Relaxed structures: TiRu

In TiRu, one Ru atom in 16 was replaced by Cu, Cd or Au. All runs used one cell of 32 atoms, in which the atoms and the lattice relaxed.

TiRu (Pm-3m), relaxed in r2SCAN+SOC:
{"group": "Pm-3m", "cell": {"a": 3.067}, "sites": [["Ru", "1b", 0.5, 0.5, 0.5], ["Ti", "1a", 0, 0, 0]]}

TiRu (Pm-3m), relaxed in HSE12:
{"group": "Pm-3m", "cell": {"a": 3.052}, "sites": [["Ru", "1b", 0.5, 0.5, 0.5], ["Ti", "1a", 0, 0, 0]]}

Cu substituting for Ru in TiRu (Pm-3m), 1 in 16, relaxed in r2SCAN:
{"group": "Fm-3m", "cell": {"a": 12.264}, "sites": [["Cu", "4b", 0, 0, 0.5], ["Ru", "4a", 0, 0, 0], ["Ru", "8c", 0.25, 0.25, 0.25], ["Ru", "24d", 0, 0.25, 0.25], ["Ru", "24e", 0, 0, 0.2506], ["Ti", "32f", 0.125, 0.125, 0.375], ["Ti", "32f", 0.125, 0.125, 0.125]]}

Cu substituting for Ru in TiRu (Pm-3m), 1 in 16, relaxed in PBEsol:
{"group": "Fm-3m", "cell": {"a": 12.183}, "sites": [["Cu", "4b", 0, 0, 0.5], ["Ru", "4a", 0, 0, 0], ["Ru", "8c", 0.25, 0.25, 0.25], ["Ru", "24d", 0, 0.25, 0.25], ["Ru", "24e", 0, 0, 0.2507], ["Ti", "32f", 0.1249, 0.1249, 0.1249], ["Ti", "32f", 0.1252, 0.1252, 0.3748]]}

Cu substituting for Ru in TiRu (Pm-3m), 1 in 16, relaxed in r2SCAN+SOC:
{"group": "Fm-3m", "cell": {"a": 12.265}, "sites": [["Cu", "4b", 0, 0, 0.5], ["Ru", "4a", 0, 0, 0], ["Ru", "8c", 0.25, 0.25, 0.25], ["Ru", "24d", 0, 0.25, 0.25], ["Ru", "24e", 0, 0, 0.2506], ["Ti", "32f", 0.125, 0.125, 0.375], ["Ti", "32f", 0.125, 0.125, 0.125]]}

Cu substituting for Ru in TiRu (Pm-3m), 1 in 16, relaxed in HSE06:
{"group": "Fm-3m", "cell": {"a": 12.223}, "sites": [["Cu", "4b", 0, 0, 0.5], ["Ru", "4a", 0, 0, 0], ["Ru", "8c", 0.25, 0.25, 0.25], ["Ru", "24d", 0, 0.25, 0.25], ["Ru", "24e", 0, 0, 0.2499], ["Ti", "32f", 0.1247, 0.1247, 0.3753], ["Ti", "32f", 0.1251, 0.1251, 0.1251]]}

Cd substituting for Ru in TiRu (Pm-3m), 1 in 16, relaxed in r2SCAN:
{"group": "Fm-3m", "cell": {"a": 12.325}, "sites": [["Cd", "4b", 0, 0, 0.5], ["Ru", "4a", 0, 0, 0], ["Ru", "8c", 0.25, 0.25, 0.25], ["Ru", "24d", 0, 0.25, 0.25], ["Ru", "24e", 0, 0, 0.2496], ["Ti", "32f", 0.1241, 0.1241, 0.1241], ["Ti", "32f", 0.128, 0.128, 0.372]]}

Cd substituting for Ru in TiRu (Pm-3m), 1 in 16, relaxed in PBEsol:
{"group": "Fm-3m", "cell": {"a": 12.242}, "sites": [["Cd", "4b", 0, 0, 0.5], ["Ru", "4a", 0, 0, 0], ["Ru", "8c", 0.25, 0.25, 0.25], ["Ru", "24d", 0, 0.25, 0.25], ["Ru", "24e", 0, 0, 0.2497], ["Ti", "32f", 0.124, 0.124, 0.124], ["Ti", "32f", 0.1282, 0.1282, 0.3718]]}

Cd substituting for Ru in TiRu (Pm-3m), 1 in 16, relaxed in r2SCAN+SOC:
{"group": "Fm-3m", "cell": {"a": 12.325}, "sites": [["Cd", "4b", 0, 0, 0.5], ["Ru", "4a", 0, 0, 0], ["Ru", "8c", 0.25, 0.25, 0.25], ["Ru", "24d", 0, 0.25, 0.25], ["Ru", "24e", 0, 0, 0.2495], ["Ti", "32f", 0.1241, 0.1241, 0.1241], ["Ti", "32f", 0.128, 0.128, 0.372]]}

Cd substituting for Ru in TiRu (Pm-3m), 1 in 16, relaxed in HSE06:
{"group": "Fm-3m", "cell": {"a": 12.282}, "sites": [["Cd", "4b", 0, 0, 0.5], ["Ru", "4a", 0, 0, 0], ["Ru", "8c", 0.25, 0.25, 0.25], ["Ru", "24d", 0, 0.25, 0.25], ["Ru", "24e", 0, 0, 0.2492], ["Ti", "32f", 0.1242, 0.1242, 0.1242], ["Ti", "32f", 0.1278, 0.1278, 0.3722]]}

Au substituting for Ru in TiRu (Pm-3m), 1 in 16, relaxed in r2SCAN:
{"group": "Fm-3m", "cell": {"a": 12.301}, "sites": [["Au", "4b", 0, 0, 0.5], ["Ru", "4a", 0, 0, 0], ["Ru", "8c", 0.25, 0.25, 0.25], ["Ru", "24d", 0, 0.25, 0.25], ["Ru", "24e", 0, 0, 0.2499], ["Ti", "32f", 0.1243, 0.1243, 0.1243], ["Ti", "32f", 0.1279, 0.1279, 0.3721]]}

Au substituting for Ru in TiRu (Pm-3m), 1 in 16, relaxed in PBEsol:
{"group": "Fm-3m", "cell": {"a": 12.221}, "sites": [["Au", "4b", 0, 0, 0.5], ["Ru", "4a", 0, 0, 0], ["Ru", "8c", 0.25, 0.25, 0.25], ["Ru", "24d", 0, 0.25, 0.25], ["Ru", "24e", 0, 0, 0.2501], ["Ti", "32f", 0.1242, 0.1242, 0.1242], ["Ti", "32f", 0.128, 0.128, 0.372]]}

Au substituting for Ru in TiRu (Pm-3m), 1 in 16, relaxed in r2SCAN+SOC:
{"group": "Fm-3m", "cell": {"a": 12.301}, "sites": [["Au", "4b", 0, 0, 0.5], ["Ru", "4a", 0, 0, 0], ["Ru", "8c", 0.25, 0.25, 0.25], ["Ru", "24d", 0, 0.25, 0.25], ["Ru", "24e", 0, 0, 0.2499], ["Ti", "32f", 0.1243, 0.1243, 0.1243], ["Ti", "32f", 0.1279, 0.1279, 0.3721]]}

Au substituting for Ru in TiRu (Pm-3m), 1 in 16, relaxed in HSE06:
{"group": "Fm-3m", "cell": {"a": 12.26}, "sites": [["Au", "4b", 0, 0, 0.5], ["Ru", "4a", 0, 0, 0], ["Ru", "8c", 0.25, 0.25, 0.25], ["Ru", "24d", 0, 0.25, 0.25], ["Ru", "24e", 0, 0, 0.2495], ["Ti", "32f", 0.1243, 0.1243, 0.1243], ["Ti", "32f", 0.1278, 0.1278, 0.3722]]}

Au substituting for Ru in TiRu (Pm-3m), 1 in 16, relaxed in HSE12:
{"group": "Fm-3m", "cell": {"a": 12.248}, "sites": [["Au", "4b", 0, 0, 0.5], ["Ru", "4a", 0, 0, 0], ["Ru", "8c", 0.25, 0.25, 0.25], ["Ru", "24d", 0, 0.25, 0.25], ["Ru", "24e", 0, 0, 0.2494], ["Ti", "32f", 0.1243, 0.1243, 0.1243], ["Ti", "32f", 0.1277, 0.1277, 0.3723]]}
